Relaxed structures: Ta2Mo2CN

Films of Ta2Mo2CN were cut with (10-10) or (11-20) faces. Each has the bulk's composition, and bare surfaces. Indices refer to the conventional cell of the ordered crystal (P-3m1). The in-plane lattice was held at the bulk's, and all atoms relaxed.

Ta2Mo2CN (P-3m1), relaxed in r2SCAN+SOC:
{"group": "P-3m1", "cell": {"a": 3.097, "c": 9.433}, "sites": [["C", "1b", 0, 0, 0.5], ["Mo", "2d", "1/3", "2/3", 0.8817], ["N", "1a", 0, 0, 0], ["Ta", "2d", "1/3", "2/3", 0.3686]]}

The (10-10) surface of Ta2Mo2CN (P-3m1), 13.4 Å film, relaxed in r2SCAN:
30
Lattice="3.0981 0 0 0 9.4307 0 0 0 25.4633" pbc="T T F"
Ta 0 3.335 6.717
Mo 0 8.235 6.83
C 1.549 4.632 7.249
N 1.549 9.35 7.277
Ta 0 5.871 8.166
Mo 0 1.07 8.277
Ta 1.549 3.407 9.207
Mo 1.549 8.277 9.242
C 0 4.714 10.031
N 0 9.421 10.053
Mo 1.549 1.142 10.934
Ta 1.549 5.951 10.906
Ta 0 3.479 11.854
Mo 0 8.291 11.881
N 1.549 0 12.732
C 1.549 4.715 12.732
Mo 0 1.139 13.582
Ta 0 5.952 13.61
Mo 1.549 8.289 14.529
Ta 1.549 3.48 14.557
N 0 0.009 15.41
C 0 4.717 15.433
Mo 1.549 1.154 16.221
Ta 1.549 6.023 16.256
Mo 0 8.361 17.186
Ta 0 3.56 17.297
N 1.549 0.08 18.186
C 1.549 4.798 18.215
Mo 0 1.196 18.633
Ta 0 6.096 18.747

The (10-10) surface of Ta2Mo2CN (P-3m1), 13.4 Å film, relaxed in PBEsol:
30
Lattice="3.0839 0 0 0 9.3714 0 0 0 25.4633" pbc="T T F"
Ta 0 3.318 6.737
Mo 0 8.189 6.84
C 1.542 4.612 7.276
N 1.542 9.299 7.305
Ta 0 5.839 8.196
Mo 0 1.058 8.299
Ta 1.542 3.393 9.218
Mo 1.542 8.239 9.241
C 0 4.684 10.044
N 0 9.363 10.057
Mo 1.542 1.114 10.945
Ta 1.542 5.915 10.921
Ta 0 3.455 11.854
Mo 0 8.254 11.874
N 1.542 0 12.732
C 1.542 4.686 12.732
Mo 0 1.117 13.589
Ta 0 5.916 13.609
Ta 1.542 3.456 14.542
Mo 1.542 8.258 14.519
N 0 0.008 15.406
C 0 4.687 15.419
Mo 1.542 1.133 16.223
Ta 1.542 5.979 16.245
Mo 0 8.313 17.164
Ta 0 3.532 17.267
N 1.542 0.072 18.158
C 1.542 4.76 18.187
Mo 0 1.183 18.623
Ta 0 6.053 18.726

The (10-10) surface of Ta2Mo2CN (P-3m1), 13.4 Å film, relaxed in r2SCAN+SOC:
30
Lattice="3.0965 0 0 0 9.4335 0 0 0 25.4633" pbc="T T F"
Ta 0 3.335 6.719
Mo 0 8.232 6.834
C 1.548 4.633 7.253
N 1.548 9.35 7.276
Ta 0 5.869 8.171
Mo 0 1.069 8.275
Ta 1.548 3.409 9.21
Mo 1.548 8.277 9.246
C 0 4.713 10.032
N 0 9.424 10.054
Mo 1.548 1.143 10.934
Ta 1.548 5.951 10.908
Ta 0 3.48 11.854
Mo 0 8.293 11.884
N 1.548 0 12.732
C 1.548 4.717 12.732
Mo 0 1.141 13.58
Ta 0 5.953 13.609
Mo 1.548 8.29 14.529
Ta 1.548 3.483 14.556
N 0 0.01 15.409
C 0 4.721 15.431
Mo 1.548 1.156 16.218
Ta 1.548 6.025 16.254
Mo 0 8.364 17.188
Ta 0 3.564 17.292
N 1.548 0.083 18.187
C 1.548 4.8 18.211
Mo 0 1.201 18.629
Ta 0 6.098 18.744

The (11-20) surface of Ta2Mo2CN (P-3m1), 9.3 Å film, relaxed in r2SCAN:
36
Lattice="9.4307 0 0 0 5.3661 0 0 0 20.7097" pbc="T T F"
N 0 2.683 6.541
C 4.715 2.683 6.508
Ta 6.054 0.981 6.643
Ta 3.377 4.385 6.643
Mo 1.145 1.111 6.833
Mo 8.286 4.255 6.833
N 0 0 7.994
C 4.715 0 7.977
Mo 8.153 1.701 7.995
Ta 3.483 1.77 7.98
Ta 5.947 3.596 7.98
Mo 1.278 3.665 7.995
Ta 5.935 0.901 9.585
Mo 1.173 1.011 9.636
C 4.715 2.683 9.577
Mo 8.258 4.355 9.636
Ta 3.496 4.465 9.585
N 0 2.683 9.698
N 0 0 11.012
C 4.715 0 11.133
Mo 8.258 1.672 11.074
Ta 3.496 1.782 11.124
Ta 5.935 3.584 11.124
Mo 1.173 3.694 11.074
Ta 5.947 0.913 12.73
Mo 1.278 0.982 12.715
N 0 2.683 12.716
C 4.715 2.683 12.733
Mo 8.153 4.384 12.715
Ta 3.483 4.453 12.73
Mo 8.286 1.572 13.877
Mo 1.145 3.794 13.877
Ta 3.377 1.702 14.067
Ta 6.054 3.664 14.067
N 0 0 14.169
C 4.715 0 14.202

The (11-20) surface of Ta2Mo2CN (P-3m1), 9.3 Å film, relaxed in PBEsol:
36
Lattice="9.3714 0 0 0 5.3415 0 0 0 20.7097" pbc="T T F"
N 0 2.671 6.47
C 4.686 2.671 6.532
Ta 5.983 0.986 6.665
Ta 3.388 4.355 6.665
Mo 1.102 1.07 6.805
Mo 8.269 4.271 6.805
N 0 0 8.017
C 4.686 0 8.006
Ta 3.444 1.756 8.009
Mo 8.176 1.77 8.032
Mo 1.196 3.572 8.032
Ta 5.928 3.586 8.009
Ta 5.902 0.888 9.584
Mo 1.156 0.966 9.644
C 4.686 2.671 9.574
Mo 8.215 4.375 9.644
Ta 3.47 4.454 9.584
N 0 2.671 9.654
N 0 0 11.056
C 4.686 0 11.135
Mo 8.215 1.705 11.066
Ta 3.47 1.783 11.125
Mo 1.156 3.637 11.066
Ta 5.902 3.558 11.125
Mo 1.196 0.901 12.678
Ta 5.928 0.915 12.701
N 0 2.671 12.692
C 4.686 2.671 12.703
Ta 3.444 4.426 12.701
Mo 8.176 4.441 12.678
Mo 8.269 1.6 13.904
Mo 1.102 3.741 13.904
Ta 3.388 1.685 14.045
Ta 5.983 3.657 14.045
N 0 0 14.24
C 4.686 0 14.177

The (11-20) surface of Ta2Mo2CN (P-3m1), 9.3 Å film, relaxed in r2SCAN+SOC:
36
Lattice="9.4335 0 0 0 5.3632 0 0 0 20.7097" pbc="T T F"
N 0 2.682 6.542
C 4.717 2.682 6.507
Ta 6.053 0.982 6.647
Ta 3.38 4.381 6.647
Mo 1.147 1.109 6.834
Mo 8.287 4.254 6.834
N 0 0 7.995
C 4.717 0 7.98
Mo 8.158 1.702 7.998
Ta 3.485 1.769 7.983
Ta 5.948 3.594 7.983
Mo 1.276 3.661 7.998
Ta 5.935 0.901 9.586
Mo 1.174 1.01 9.635
C 4.717 2.682 9.576
Mo 8.26 4.353 9.635
Ta 3.498 4.463 9.586
N 0 2.682 9.696
N 0 0 11.014
C 4.717 0 11.133
Mo 8.26 1.671 11.074
Ta 3.498 1.781 11.123
Ta 5.935 3.582 11.123
Mo 1.174 3.692 11.074
Ta 5.948 0.912 12.727
Mo 1.276 0.98 12.712
N 0 2.682 12.715
C 4.717 2.682 12.729
Mo 8.158 4.384 12.712
Ta 3.485 4.451 12.727
Mo 8.287 1.572 13.875
Mo 1.147 3.791 13.875
Ta 3.38 1.7 14.063
Ta 6.053 3.663 14.063
N 0 0 14.168
C 4.717 0 14.203
